Relaxed structures: HfTiS4

One point defect at a time was put into HfTiS4: S vacancy (site 4 of 4); Hf-on-Ti antisite. The perfect cell has 24 atoms. Its lattice was held, and the atoms relaxed.

A neutral S vacancy (site 4 of 4) in HfTiS4 (Pc), 24-atom cell, spin-polarized, relaxed in PBE (GPAW):
23
Lattice="-6.038 5.9725 -0.0336 6.038 5.9725 0.0336 6.0034 0 -6.2118" pbc="T T T"
Hf 1.519 4.196 -5.878
Hf 7.515 4.339 -5.78
S 5.214 5.551 -5.501
S 5.204 11.454 -5.514
S 5.96 2.609 -4.783
S 3.105 8.609 -4.729
S 3.066 2.557 -4.609
S 6.05 8.844 -4.244
S 2.301 5.526 -3.889
S 8.261 5.402 -3.725
Ti 4.483 4.403 -3.557
Ti 4.445 10.45 -3.568
Hf 1.491 1.561 -2.777
Hf 1.555 7.73 -2.832
S -0.702 6.277 -2.358
S 5.207 6.493 -2.291
S 2.774 3.405 -1.599
S -0.104 9.269 -1.55
S 3.285 9.334 -1.513
S -3.852 6.431 -0.712
S 2.148 6.53 -0.697
Ti -1.733 7.545 -0.559
Ti 4.343 7.422 -0.299

A neutral Hf-on-Ti antisite in HfTiS4 (Pc), 24-atom cell, relaxed in PBE (GPAW):
24
Lattice="-6.038 5.9725 -0.0336 6.038 5.9725 0.0336 6.0034 0 -6.2118" pbc="T T T"
Hf 1.482 4.314 -5.888
Hf 7.51 4.299 -5.849
S 5.19 11.52 -5.476
S 5.139 5.516 -5.433
S 3.049 2.617 -4.666
S 3.004 8.529 -4.708
S 5.996 8.515 -4.734
S 5.935 2.619 -4.647
S 2.176 5.416 -3.788
S 8.208 5.43 -3.767
Ti 4.504 4.335 -3.52
Hf 4.51 10.248 -3.483
Hf 1.5 1.679 -2.765
Hf 1.486 7.652 -2.755
S -0.834 6.462 -2.313
S 5.166 6.455 -2.325
S 3.066 3.38 -1.555
S -0.068 9.381 -1.595
S -0.048 3.345 -1.534
S 3.042 9.317 -1.515
S -3.791 6.513 -0.74
S 2.227 6.515 -0.676
Ti 4.526 7.596 -0.382
Ti -1.513 7.656 -0.429
